Relaxed structures: RuRh7Pt4

The amount of Al in RuRh7Pt4 was varied, by putting it in place of one Pt atom (site 1 of 2) in cells of 48 and 12 atoms. In each cell the atoms and the lattice relaxed.

RuRh7Pt4 (P-3m1), relaxed in WC (Quantum ESPRESSO):
{"group": "P-3m1", "cell": {"a": 2.714, "c": 26.586}, "sites": [["Pt", "2d", "1/3", "2/3", 0.5842], ["Pt", "2d", "1/3", "2/3", 0.8342], ["Rh", "1b", 0, 0, 0.5], ["Rh", "2c", 0, 0, 0.251], ["Rh", "2d", "1/3", "2/3", 0.0798], ["Rh", "2d", "1/3", "2/3", 0.3312], ["Ru", "1a", 0, 0, 0]]}

RuRh7Pt4 (P-3m1), relaxed in HSE12s+SOC (our DFT code):
{"group": "P-3m1", "cell": {"a": 2.702, "c": 26.459}, "sites": [["Pt", "2d", "1/3", "2/3", 0.5848], ["Pt", "2d", "1/3", "2/3", 0.8338], ["Rh", "1b", 0, 0, 0.5], ["Rh", "2c", 0, 0, 0.2519], ["Rh", "2d", "1/3", "2/3", 0.0795], ["Rh", "2d", "1/3", "2/3", 0.3303], ["Ru", "1a", 0, 0, 0]]}

Al substituting for Pt (site 1 of 2) in RuRh7Pt4 (P-3m1), 6.25% Al, relaxed in r2SCAN (our DFT code):
{"group": "P3m1", "cell": {"a": 5.431, "c": 26.683}, "sites": [["Al", "1a", 0, 0, 0.5836], ["Pt", "1a", 0, 0, 0.8336], ["Pt", "1c", "2/3", "1/3", 0.1657], ["Pt", "1c", "2/3", "1/3", 0.4153], ["Pt", "3d", 0.0004, 0.5002, 0.5843], ["Pt", "3d", 0.1665, 0.333, 0.4166], ["Pt", "3d", 0.1668, 0.3336, 0.1659], ["Pt", "3d", 0.5001, 0.0003, 0.834], ["Rh", "1a", 0, 0, 0.0796], ["Rh", "1a", 0, 0, 0.3316], ["Rh", "1b", "1/3", "2/3", 0.2519], ["Rh", "1b", "1/3", "2/3", 0.5002], ["Rh", "1b", "1/3", "2/3", 0.7497], ["Rh", "1c", "2/3", "1/3", 0.6685], ["Rh", "1c", "2/3", "1/3", 0.9202], ["Rh", "3d", 0.0001, 0.5, 0.331], ["Rh", "3d", 0.1652, 0.3303, 0.6674], ["Rh", "3d", 0.1668, 0.3335, 0.9204], ["Rh", "3d", 0.3308, 0.1654, 0.5018], ["Rh", "3d", 0.3329, 0.1664, 0.7479], ["Rh", "3d", 0.3332, 0.1666, 0.2513], ["Rh", "3d", 0.5001, 0.0002, 0.0795], ["Ru", "1b", "1/3", "2/3", 0], ["Ru", "3d", 0.3325, 0.1662, 0.9999]]}

Al substituting for Pt (site 1 of 2) in RuRh7Pt4 (P-3m1), 6.25% Al, relaxed in PBEsol (our DFT code):
{"group": "P3m1", "cell": {"a": 5.404, "c": 26.511}, "sites": [["Al", "1a", 0, 0, 0.5836], ["Pt", "1a", 0, 0, 0.8337], ["Pt", "1c", "2/3", "1/3", 0.1658], ["Pt", "1c", "2/3", "1/3", 0.4155], ["Pt", "3d", 0.0003, 0.5002, 0.5842], ["Pt", "3d", 0.1665, 0.333, 0.4165], ["Pt", "3d", 0.1668, 0.3335, 0.1659], ["Pt", "3d", 0.5001, 0.0002, 0.834], ["Rh", "1a", 0, 0, 0.0798], ["Rh", "1a", 0, 0, 0.3316], ["Rh", "1b", "1/3", "2/3", 0.2515], ["Rh", "1b", "1/3", "2/3", 0.5003], ["Rh", "1b", "1/3", "2/3", 0.7497], ["Rh", "1c", "2/3", "1/3", 0.6684], ["Rh", "1c", "2/3", "1/3", 0.9199], ["Rh", "3d", 0, 0.5, 0.3312], ["Rh", "3d", 0.1656, 0.3311, 0.6676], ["Rh", "3d", 0.1668, 0.3335, 0.9201], ["Rh", "3d", 0.3313, 0.1656, 0.5015], ["Rh", "3d", 0.3329, 0.1665, 0.7482], ["Rh", "3d", 0.3332, 0.1666, 0.2511], ["Rh", "3d", 0.5001, 0.0001, 0.0798], ["Ru", "1b", "1/3", "2/3", 0], ["Ru", "3d", 0.3331, 0.1666, 0.9999]]}

Al substituting for Pt (site 1 of 2) in RuRh7Pt4 (P-3m1), 6.25% Al, relaxed in HSE06 (our DFT code):
{"group": "P3m1", "cell": {"a": 5.398, "c": 26.623}, "sites": [["Al", "1a", 0, 0, 0.5836], ["Pt", "1a", 0, 0, 0.8334], ["Pt", "1c", "2/3", "1/3", 0.1658], ["Pt", "1c", "2/3", "1/3", 0.4148], ["Pt", "3d", 0.0005, 0.5002, 0.5846], ["Pt", "3d", 0.1664, 0.3328, 0.4161], ["Pt", "3d", 0.1668, 0.3335, 0.1661], ["Pt", "3d", 0.5003, 0.0005, 0.8343], ["Rh", "1a", 0, 0, 0.0794], ["Rh", "1a", 0, 0, 0.3311], ["Rh", "1b", "1/3", "2/3", 0.2527], ["Rh", "1b", "1/3", "2/3", 0.5], ["Rh", "1b", "1/3", "2/3", 0.7499], ["Rh", "1c", "2/3", "1/3", 0.6691], ["Rh", "1c", "2/3", "1/3", 0.9212], ["Rh", "3d", 0.0001, 0.5001, 0.3303], ["Rh", "3d", 0.1648, 0.3296, 0.6674], ["Rh", "3d", 0.1669, 0.3337, 0.9209], ["Rh", "3d", 0.3302, 0.1651, 0.5019], ["Rh", "3d", 0.3324, 0.1662, 0.7473], ["Rh", "3d", 0.3327, 0.1664, 0.2518], ["Rh", "3d", 0.5002, 0.0004, 0.0791], ["Ru", "1b", "1/3", "2/3", 0.0003], ["Ru", "3d", 0.327, 0.1635, 0.9999]]}

Al substituting for Pt (site 1 of 2) in RuRh7Pt4 (P-3m1), 25% Al, relaxed in r2SCAN (our DFT code):
12
Lattice="2.7218 0 0 -1.3609 2.3572 0 0 0 26.3534" pbc="T T T"
Rh 0 1.571 2.092
Pt 1.361 0.786 4.397
Rh 0 0 6.681
Rh 0 1.571 8.792
Pt 1.361 0.786 11.074
Rh 0 0 13.425
Al 0 1.571 15.394
Rh 1.361 0.786 17.403
Rh 0 0 19.621
Pt 0 1.571 21.896
Rh 1.361 0.786 24.199
Ru 0 0 26.323

Al substituting for Pt (site 1 of 2) in RuRh7Pt4 (P-3m1), 25% Al, relaxed in PBEsol (our DFT code):
12
Lattice="2.7093 0 0 -1.3547 2.3463 0 0 0 26.1907" pbc="T T T"
Rh 0 1.564 2.087
Pt 1.355 0.782 4.369
Rh 0 0 6.632
Rh 0 1.564 8.741
Pt 1.355 0.782 11.002
Rh 0 0 13.319
Al 0 1.564 15.297
Rh 1.355 0.782 17.312
Rh 0 0 19.51
Pt 0 1.564 21.764
Rh 1.355 0.782 24.044
Ru 0 0 26.162

Al substituting for Pt (site 1 of 2) in RuRh7Pt4 (P-3m1), 25% Al, relaxed in WC (Quantum ESPRESSO):
12
Lattice="2.7173 0 0 -1.3586 2.3532 0 0 0 26.2556" pbc="T T T"
Rh 0 1.569 2.091
Pt 1.359 0.784 4.38
Rh 0 0 6.649
Rh 0 1.569 8.767
Pt 1.359 0.784 11.033
Rh 0 0 13.356
Al 0 1.569 15.334
Rh 1.359 0.784 17.35
Rh 0 0 19.556
Pt 0 1.569 21.816
Rh 1.359 0.784 24.102
Ru 0 0 26.226

Al substituting for Pt (site 1 of 2) in RuRh7Pt4 (P-3m1), 25% Al, relaxed in HSE06 (our DFT code):
12
Lattice="2.7085 0 0 -1.3542 2.3456 0 0 0 26.2418" pbc="T T T"
Rh 0 1.564 2.087
Pt 1.354 0.782 4.391
Rh 0 0 6.673
Rh 0 1.564 8.743
Pt 1.354 0.782 11.013
Rh 0 0 13.371
Al 0 1.564 15.32
Rh 1.354 0.782 17.308
Rh 0 0 19.54
Pt 0 1.564 21.809
Rh 1.354 0.782 24.106
Ru 0 0 26.21

Al substituting for Pt (site 1 of 2) in RuRh7Pt4 (P-3m1), 25% Al, relaxed in HSE12s+SOC (our DFT code):
12
Lattice="2.7026 0 0 -1.3513 2.3405 0 0 0 26.1733" pbc="T T T"
Rh 0 1.56 2.085
Pt 1.351 0.78 4.383
Rh 0 0 6.656
Rh 0 1.56 8.714
Pt 1.351 0.78 10.98
Rh 0 0 13.336
Al 0 1.56 15.276
Rh 1.351 0.78 17.247
Rh 0 0 19.493
Pt 0 1.56 21.759
Rh 1.351 0.78 24.05
Ru 0 0 26.148
